Relaxed structures: TaSn2S3Se3

Hydrostatic pressure was applied to TaSn2S3Se3. The atoms and the lattice relaxed at each pressure.

TaSn2S3Se3 (P3m1), relaxed in LDA (GPAW):
{"group": "P3m1", "cell": {"a": 3.587, "c": 17.529}, "sites": [["S", "1b", "1/3", "2/3", 0.4165], ["S", "1c", "2/3", "1/3", 0.2473], ["S", "1c", "2/3", "1/3", 0.5761], ["Se", "1b", "1/3", "2/3", 0.0936], ["Se", "1b", "1/3", "2/3", 0.7546], ["Se", "1c", "2/3", "1/3", 0.9147], ["Sn", "1a", 0, 0, 0.3322], ["Sn", "1a", 0, 0, 0.6608], ["Ta", "1a", 0, 0, 0.0043]]}

TaSn2S3Se3 (P3m1), relaxed in optB88-vdW (CP2K):
{"group": "P3m1", "cell": {"a": 3.707, "c": 18.137}, "sites": [["S", "1b", "1/3", "2/3", 0.4176], ["S", "1c", "2/3", "1/3", 0.2515], ["S", "1c", "2/3", "1/3", 0.5738], ["Se", "1b", "1/3", "2/3", 0.0918], ["Se", "1b", "1/3", "2/3", 0.7492], ["Se", "1c", "2/3", "1/3", 0.9186], ["Sn", "1a", 0, 0, 0.3349], ["Sn", "1a", 0, 0, 0.6572], ["Ta", "1a", 0, 0, 0.0053]]}

TaSn2S3Se3 (P3m1), at 0.5 GPa, relaxed in PBE+D3(BJ) (VASP):
{"group": "P3m1", "cell": {"a": 3.619, "c": 17.611}, "sites": [["S", "1b", "1/3", "2/3", 0.4174], ["S", "1c", "2/3", "1/3", 0.2476], ["S", "1c", "2/3", "1/3", 0.5753], ["Se", "1b", "1/3", "2/3", 0.0941], ["Se", "1b", "1/3", "2/3", 0.7548], ["Se", "1c", "2/3", "1/3", 0.9136], ["Sn", "1a", 0, 0, 0.3327], ["Sn", "1a", 0, 0, 0.6604], ["Ta", "1a", 0, 0, 0.004]]}

TaSn2S3Se3 (P3m1), at 0.5 GPa, relaxed in LDA (GPAW):
{"group": "P3m1", "cell": {"a": 3.581, "c": 17.355}, "sites": [["S", "1b", "1/3", "2/3", 0.4178], ["S", "1c", "2/3", "1/3", 0.2468], ["S", "1c", "2/3", "1/3", 0.5747], ["Se", "1b", "1/3", "2/3", 0.0946], ["Se", "1b", "1/3", "2/3", 0.7551], ["Se", "1c", "2/3", "1/3", 0.9138], ["Sn", "1a", 0, 0, 0.3326], ["Sn", "1a", 0, 0, 0.6604], ["Ta", "1a", 0, 0, 0.0043]]}

TaSn2S3Se3 (P3m1), at 0.5 GPa, relaxed in optB88-vdW (CP2K):
{"group": "P3m1", "cell": {"a": 3.699, "c": 17.94}, "sites": [["S", "1b", "1/3", "2/3", 0.4186], ["S", "1c", "2/3", "1/3", 0.2507], ["S", "1c", "2/3", "1/3", 0.5729], ["Se", "1b", "1/3", "2/3", 0.0927], ["Se", "1b", "1/3", "2/3", 0.7502], ["Se", "1c", "2/3", "1/3", 0.9175], ["Sn", "1a", 0, 0, 0.335], ["Sn", "1a", 0, 0, 0.6571], ["Ta", "1a", 0, 0, 0.0052]]}

TaSn2S3Se3 (P3m1), at 1 GPa, relaxed in PBE+D3(BJ) (VASP):
{"group": "P3m1", "cell": {"a": 3.612, "c": 17.46}, "sites": [["S", "1b", "1/3", "2/3", 0.4183], ["S", "1c", "2/3", "1/3", 0.2471], ["S", "1c", "2/3", "1/3", 0.5743], ["Se", "1b", "1/3", "2/3", 0.095], ["Se", "1b", "1/3", "2/3", 0.7553], ["Se", "1c", "2/3", "1/3", 0.9129], ["Sn", "1a", 0, 0, 0.333], ["Sn", "1a", 0, 0, 0.6601], ["Ta", "1a", 0, 0, 0.004]]}

TaSn2S3Se3 (P3m1), at 1 GPa, relaxed in LDA (GPAW):
{"group": "P3m1", "cell": {"a": 3.574, "c": 17.21}, "sites": [["S", "1b", "1/3", "2/3", 0.4188], ["S", "1c", "2/3", "1/3", 0.2463], ["S", "1c", "2/3", "1/3", 0.5736], ["Se", "1b", "1/3", "2/3", 0.0955], ["Se", "1b", "1/3", "2/3", 0.7555], ["Se", "1c", "2/3", "1/3", 0.913], ["Sn", "1a", 0, 0, 0.3329], ["Sn", "1a", 0, 0, 0.66], ["Ta", "1a", 0, 0, 0.0043]]}

TaSn2S3Se3 (P3m1), at 1 GPa, relaxed in optB88-vdW (CP2K):
{"group": "P3m1", "cell": {"a": 3.692, "c": 17.773}, "sites": [["S", "1b", "1/3", "2/3", 0.4195], ["S", "1c", "2/3", "1/3", 0.25], ["S", "1c", "2/3", "1/3", 0.5721], ["Se", "1b", "1/3", "2/3", 0.0935], ["Se", "1b", "1/3", "2/3", 0.751], ["Se", "1c", "2/3", "1/3", 0.9166], ["Sn", "1a", 0, 0, 0.3351], ["Sn", "1a", 0, 0, 0.6571], ["Ta", "1a", 0, 0, 0.0052]]}

TaSn2S3Se3 (P3m1), at 1.5 GPa, relaxed in PBE+D3(BJ) (VASP):
{"group": "P3m1", "cell": {"a": 3.605, "c": 17.33}, "sites": [["S", "1b", "1/3", "2/3", 0.4192], ["S", "1c", "2/3", "1/3", 0.2466], ["S", "1c", "2/3", "1/3", 0.5734], ["Se", "1b", "1/3", "2/3", 0.0958], ["Se", "1b", "1/3", "2/3", 0.7558], ["Se", "1c", "2/3", "1/3", 0.9122], ["Sn", "1a", 0, 0, 0.3331], ["Sn", "1a", 0, 0, 0.6599], ["Ta", "1a", 0, 0, 0.0041]]}

TaSn2S3Se3 (P3m1), at 1.5 GPa, relaxed in LDA (GPAW):
{"group": "P3m1", "cell": {"a": 3.568, "c": 17.086}, "sites": [["S", "1b", "1/3", "2/3", 0.4197], ["S", "1c", "2/3", "1/3", 0.2459], ["S", "1c", "2/3", "1/3", 0.5727], ["Se", "1b", "1/3", "2/3", 0.0962], ["Se", "1b", "1/3", "2/3", 0.7559], ["Se", "1c", "2/3", "1/3", 0.9123], ["Sn", "1a", 0, 0, 0.3331], ["Sn", "1a", 0, 0, 0.6597], ["Ta", "1a", 0, 0, 0.0044]]}

TaSn2S3Se3 (P3m1), at 1.5 GPa, relaxed in optB88-vdW (CP2K):
{"group": "P3m1", "cell": {"a": 3.685, "c": 17.631}, "sites": [["S", "1b", "1/3", "2/3", 0.4202], ["S", "1c", "2/3", "1/3", 0.2494], ["S", "1c", "2/3", "1/3", 0.5715], ["Se", "1b", "1/3", "2/3", 0.0942], ["Se", "1b", "1/3", "2/3", 0.7516], ["Se", "1c", "2/3", "1/3", 0.9158], ["Sn", "1a", 0, 0, 0.3352], ["Sn", "1a", 0, 0, 0.6571], ["Ta", "1a", 0, 0, 0.0051]]}
